Relaxed structures: Rb2AsOF5

Films of Rb2AsOF5 with (100) faces were cut to different thicknesses. Each has the bulk's composition, and bare surfaces. The in-plane lattice was held at the bulk's, and all atoms relaxed.

Rb2AsOF5 (I4mm), relaxed in PBEsol:
{"group": "I4mm", "cell": {"a": 5.912, "c": 9.041}, "sites": [["As", "2a", 0, 0, 0.238], ["F", "2a", 0, 0, 0.4411], ["F", "8c", 0.2157, 0.2157, 0.2619], ["O", "2a", 0, 0, 0.0537], ["Rb", "4b", 0, 0.5, 0.4994]]}

Rb2AsOF5 (I4mm), relaxed in r2SCAN+D3(BJ):
{"group": "I4mm", "cell": {"a": 5.854, "c": 8.905}, "sites": [["As", "2a", 0, 0, 0.2376], ["F", "2a", 0, 0, 0.4421], ["F", "8c", 0.2163, 0.2163, 0.2613], ["O", "2a", 0, 0, 0.0517], ["Rb", "4b", 0, 0.5, 0.0012]]}

The (100) surface of Rb2AsOF5 (I4mm), 5.9 Å film, relaxed in HSE06:
18
Lattice="9.2203 0 0 0 5.9795 0 0 0 18.5057" pbc="T T F"
F 2.175 1.701 6.699
F 2.175 4.278 6.699
Rb 4.456 0 7.71
Rb 0.164 0 7.897
As 2.405 2.99 7.905
O 4.059 2.99 7.914
F 0.599 2.99 7.968
F 2.222 1.735 9.209
F 2.222 4.244 9.209
F 6.832 1.254 9.297
F 6.832 4.725 9.297
F 5.209 0 10.537
As 7.015 0 10.601
O 8.669 0 10.592
Rb 4.774 2.99 10.609
Rb 9.066 2.99 10.796
F 6.785 1.288 11.807
F 6.785 4.691 11.807

The (100) surface of Rb2AsOF5 (I4mm), 5.9 Å film, relaxed in PBEsol:
18
Lattice="9.0408 0 0 0 5.9116 0 0 0 18.5057" pbc="T T F"
F 2.128 1.65 6.679
F 2.128 4.262 6.679
Rb 4.372 0 7.746
Rb 0.151 0 7.91
As 2.366 2.956 7.894
O 4.031 2.956 7.901
F 0.539 2.956 7.965
F 2.182 1.687 9.219
F 2.182 4.225 9.219
F 6.703 1.269 9.287
F 6.703 4.643 9.287
F 5.059 0 10.541
As 6.886 0 10.612
O 8.552 0 10.605
Rb 4.672 2.956 10.595
Rb 8.893 2.956 10.76
F 6.648 1.306 11.827
F 6.648 4.606 11.827

The (100) surface of Rb2AsOF5 (I4mm), 5.9 Å film, relaxed in r2SCAN:
18
Lattice="8.9917 0 0 0 5.9039 0 0 0 18.5057" pbc="T T F"
F 2.113 1.658 6.671
F 2.113 4.246 6.671
Rb 4.368 0 7.734
Rb 0.122 0 7.891
As 2.353 2.952 7.877
O 4.01 2.952 7.882
F 0.539 2.952 7.956
F 2.176 1.69 9.193
F 2.176 4.214 9.193
F 6.671 1.262 9.313
F 6.671 4.642 9.313
F 5.035 0 10.55
As 6.849 0 10.629
O 8.505 0 10.624
Rb 4.618 2.952 10.615
Rb 8.864 2.952 10.772
F 6.609 1.294 11.834
F 6.609 4.61 11.834

The (100) surface of Rb2AsOF5 (I4mm), 5.9 Å film, relaxed in r2SCAN+D3(BJ):
18
Lattice="8.9054 0 0 0 5.854 0 0 0 18.5057" pbc="T T F"
F 2.091 1.634 6.661
F 2.091 4.22 6.661
Rb 4.352 0 7.722
Rb 0.093 0 7.884
F 0.518 2.927 7.95
As 2.332 2.927 7.866
O 3.988 2.927 7.872
F 2.156 1.665 9.183
F 2.156 4.189 9.183
F 6.609 1.262 9.323
F 6.609 4.592 9.323
F 4.971 0 10.556
As 6.785 0 10.639
O 8.441 0 10.634
Rb 4.546 2.927 10.621
Rb 8.805 2.927 10.783
F 6.543 1.293 11.845
F 6.543 4.561 11.845

The (100) surface of Rb2AsOF5 (I4mm), 8.9 Å film, relaxed in HSE06:
27
Lattice="9.2203 0 0 0 5.9795 0 0 0 21.4615" pbc="T T F"
F 2.201 1.7 6.574
F 2.201 4.28 6.574
Rb 4.433 0 7.759
F 0.603 2.99 7.821
As 2.416 2.99 7.777
O 4.067 2.99 7.841
Rb 0.186 0 7.915
F 2.202 1.725 9.072
F 2.202 4.255 9.072
F 6.803 1.254 9.463
F 6.803 4.726 9.463
F 5.197 0 10.731
As 7.004 0 10.731
O 8.661 0 10.731
Rb 0.029 2.99 10.731
Rb 4.58 2.99 10.731
F 6.803 1.254 11.998
F 6.803 4.726 11.998
F 2.202 1.725 12.39
F 2.202 4.255 12.39
Rb 0.186 0 13.546
F 0.603 2.99 13.641
O 4.067 2.99 13.621
Rb 4.433 0 13.703
As 2.416 2.99 13.685
F 2.201 1.7 14.887
F 2.201 4.28 14.887

The (100) surface of Rb2AsOF5 (I4mm), 8.9 Å film, relaxed in PBEsol:
27
Lattice="9.0408 0 0 0 5.9116 0 0 0 21.4615" pbc="T T F"
F 2.152 1.649 6.585
F 2.152 4.263 6.585
Rb 4.346 0 7.808
As 2.378 2.956 7.796
Rb 0.175 0 7.936
F 0.544 2.956 7.853
O 4.041 2.956 7.855
F 2.168 1.675 9.112
F 2.168 4.236 9.112
F 6.665 1.268 9.447
F 6.665 4.644 9.447
F 5.042 0 10.731
As 6.871 0 10.731
O 8.54 0 10.731
Rb 0.038 2.956 10.731
Rb 4.483 2.956 10.731
F 6.665 1.268 12.014
F 6.665 4.644 12.014
F 2.168 1.675 12.349
F 2.168 4.236 12.349
Rb 0.175 0 13.526
F 0.544 2.956 13.608
O 4.041 2.956 13.606
Rb 4.346 0 13.653
As 2.378 2.956 13.665
F 2.152 1.649 14.877
F 2.152 4.263 14.877

The (100) surface of Rb2AsOF5 (I4mm), 8.9 Å film, relaxed in r2SCAN:
27
Lattice="8.9917 0 0 0 5.9039 0 0 0 21.4615" pbc="T T F"
F 2.136 1.656 6.589
F 2.136 4.248 6.589
Rb 4.345 0 7.794
As 2.366 2.952 7.792
O 4.02 2.952 7.838
Rb 0.145 0 7.913
F 0.544 2.952 7.855
F 2.164 1.682 9.098
F 2.164 4.222 9.098
F 6.63 1.26 9.457
F 6.63 4.643 9.457
F 5.019 0 10.731
As 6.833 0 10.731
O 8.492 0 10.731
Rb 0.027 2.952 10.731
Rb 4.449 2.952 10.731
F 6.63 1.26 12.005
F 6.63 4.643 12.005
F 2.164 1.682 12.363
F 2.164 4.222 12.363
Rb 0.145 0 13.548
F 0.544 2.952 13.606
O 4.02 2.952 13.623
Rb 4.345 0 13.667
As 2.366 2.952 13.67
F 2.136 1.656 14.873
F 2.136 4.248 14.873

The (100) surface of Rb2AsOF5 (I4mm), 8.9 Å film, relaxed in r2SCAN+D3(BJ):
27
Lattice="8.9054 0 0 0 5.854 0 0 0 21.4615" pbc="T T F"
F 2.112 1.633 6.589
F 2.112 4.221 6.589
Rb 4.326 0 7.79
As 2.345 2.927 7.792
O 3.999 2.927 7.835
Rb 0.117 0 7.908
F 0.523 2.927 7.86
F 2.146 1.658 9.099
F 2.146 4.196 9.099
F 6.568 1.26 9.456
F 6.568 4.594 9.456
F 4.957 0 10.731
As 6.77 0 10.731
O 8.427 0 10.731
Rb 0.033 2.927 10.731
Rb 4.394 2.927 10.731
F 6.568 1.26 12.005
F 6.568 4.594 12.005
F 2.146 1.658 12.362
F 2.146 4.196 12.362
Rb 0.117 0 13.554
F 0.523 2.927 13.602
O 3.999 2.927 13.626
Rb 4.326 0 13.671
As 2.345 2.927 13.669
F 2.112 1.633 14.872
F 2.112 4.221 14.872

The (100) surface of Rb2AsOF5 (I4mm), 11.8 Å film, relaxed in HSE06:
36
Lattice="9.2203 0 0 0 5.9795 0 0 0 24.4173" pbc="T T F"
F 2.208 1.701 6.596
F 2.208 4.279 6.596
Rb 4.447 0 7.705
F 0.61 2.99 7.842
As 2.419 2.99 7.804
Rb 0.195 0 7.886
O 4.07 2.99 7.864
F 2.206 1.727 9.099
F 2.206 4.253 9.099
F 6.824 1.251 9.348
F 6.824 4.729 9.348
F 5.194 0 10.594
As 7.006 0 10.62
O 8.66 0 10.666
Rb 4.585 2.99 10.725
Rb 0.018 2.99 10.766
F 6.773 1.263 11.874
F 6.773 4.716 11.874
F 2.163 1.726 12.544
F 2.163 4.253 12.544
Rb 4.628 0 13.651
Rb 9.195 0 13.692
F 0.584 2.99 13.823
As 2.396 2.99 13.797
O 4.05 2.99 13.752
F 2.214 1.739 15.069
F 2.214 4.241 15.069
F 6.816 1.263 15.318
F 6.816 4.716 15.318
Rb 4.805 2.99 16.531
F 5.22 0 16.575
As 7.029 0 16.614
O 8.68 0 16.554
Rb 9.057 2.99 16.712
F 6.818 1.289 17.821
F 6.818 4.691 17.821

The (100) surface of Rb2AsOF5 (I4mm), 11.8 Å film, relaxed in PBEsol:
36
Lattice="9.0408 0 0 0 5.9116 0 0 0 24.4173" pbc="T T F"
F 2.156 1.65 6.622
F 2.156 4.262 6.622
Rb 4.358 0 7.768
As 2.381 2.956 7.838
Rb 0.183 0 7.928
F 0.55 2.956 7.892
O 4.044 2.956 7.89
F 2.173 1.677 9.154
F 2.173 4.234 9.154
F 6.688 1.265 9.357
F 6.688 4.647 9.357
F 5.042 0 10.621
As 6.875 0 10.646
O 8.542 0 10.691
Rb 4.491 2.956 10.738
Rb 0.021 2.956 10.776
F 6.639 1.278 11.913
F 6.639 4.633 11.913
F 2.118 1.677 12.504
F 2.118 4.234 12.504
Rb 4.542 0 13.642
Rb 9.011 0 13.679
O 4.021 2.956 13.726
F 0.521 2.956 13.796
As 2.354 2.956 13.772
F 2.168 1.691 15.06
F 2.168 4.221 15.06
F 6.693 1.278 15.263
F 6.693 4.633 15.263
F 5.071 0 16.525
O 8.565 0 16.527
Rb 4.704 2.956 16.489
As 6.901 0 16.579
Rb 8.879 2.956 16.649
F 6.677 1.306 17.796
F 6.677 4.606 17.796

The (100) surface of Rb2AsOF5 (I4mm), 11.8 Å film, relaxed in r2SCAN:
36
Lattice="8.9917 0 0 0 5.9039 0 0 0 24.4173" pbc="T T F"
F 2.14 1.658 6.622
F 2.14 4.246 6.622
Rb 4.352 0 7.764
As 2.368 2.952 7.83
Rb 0.152 0 7.902
F 0.549 2.952 7.891
O 4.022 2.952 7.872
F 2.167 1.683 9.136
F 2.167 4.221 9.136
F 6.649 1.259 9.383
F 6.649 4.645 9.383
F 5.02 0 10.643
As 6.84 0 10.661
O 8.497 0 10.693
Rb 4.459 2.952 10.744
Rb 0.011 2.952 10.773
F 6.614 1.269 11.922
F 6.614 4.635 11.922
F 2.118 1.683 12.495
F 2.118 4.221 12.495
Rb 4.506 0 13.645
Rb 8.955 0 13.673
O 4.001 2.952 13.724
F 0.524 2.952 13.774
As 2.344 2.952 13.756
F 2.153 1.693 15.034
F 2.153 4.211 15.034
F 6.663 1.269 15.281
F 6.663 4.634 15.281
F 5.045 0 16.527
O 8.518 0 16.545
Rb 4.648 2.952 16.515
As 6.864 0 16.587
Rb 8.848 2.952 16.653
F 6.636 1.294 17.795
F 6.636 4.61 17.795

The (100) surface of Rb2AsOF5 (I4mm), 11.8 Å film, relaxed in r2SCAN+D3(BJ):
36
Lattice="8.9054 0 0 0 5.854 0 0 0 24.4173" pbc="T T F"
F 2.116 1.634 6.631
F 2.116 4.22 6.631
Rb 4.332 0 7.774
As 2.346 2.927 7.84
Rb 0.124 0 7.907
F 0.527 2.927 7.904
O 4.001 2.927 7.878
F 2.149 1.658 9.146
F 2.149 4.196 9.146
F 6.584 1.259 9.398
F 6.584 4.595 9.398
F 4.959 0 10.66
As 6.777 0 10.676
O 8.433 0 10.703
Rb 0.011 2.927 10.779
Rb 4.406 2.927 10.752
F 6.555 1.268 11.937
F 6.555 4.586 11.937
F 2.102 1.659 12.48
F 2.102 4.195 12.48
Rb 4.464 0 13.639
Rb 8.859 0 13.666
As 2.324 2.927 13.741
O 3.98 2.927 13.714
F 0.506 2.927 13.757
F 2.131 1.668 15.019
F 2.131 4.186 15.019
F 6.602 1.269 15.272
F 6.602 4.586 15.272
F 4.98 0 16.514
O 8.454 0 16.539
Rb 4.577 2.927 16.51
As 6.799 0 16.578
Rb 8.785 2.927 16.644
F 6.569 1.293 17.786
F 6.569 4.561 17.786
